Relaxed structures: SiGe

In SiGe, every Ge atom was replaced by C or Sn. Each began in the structure of SiGe, and the atoms and the lattice relaxed within its symmetry.

SiGe (Imm2), relaxed in PBEsol (VASP):
{"group": "Imm2", "cell": {"a": 3.923, "b": 3.926, "c": 16.577}, "sites": [["Ge", "2a", 0, 0, 0.0824], ["Ge", "2a", 0, 0, 0.7485], ["Ge", "2b", 0, 0.5, 0.3358], ["Si", "2a", 0, 0, 0.4189], ["Si", "2b", 0, 0.5, 0.6657], ["Si", "2b", 0, 0.5, 0.9988]]}

SiSn (Imm2), relaxed in PBEsol (VASP):
{"group": "Imm2", "cell": {"a": 4.198, "b": 4.249, "c": 18.012}, "sites": [["Si", "2a", 0, 0, 0.4264], ["Si", "2b", 0, 0.5, 0.6624], ["Si", "2b", 0, 0.5, 0.9949], ["Sn", "2a", 0, 0, 0.0782], ["Sn", "2a", 0, 0, 0.7442], ["Sn", "2b", 0, 0.5, 0.344]]}
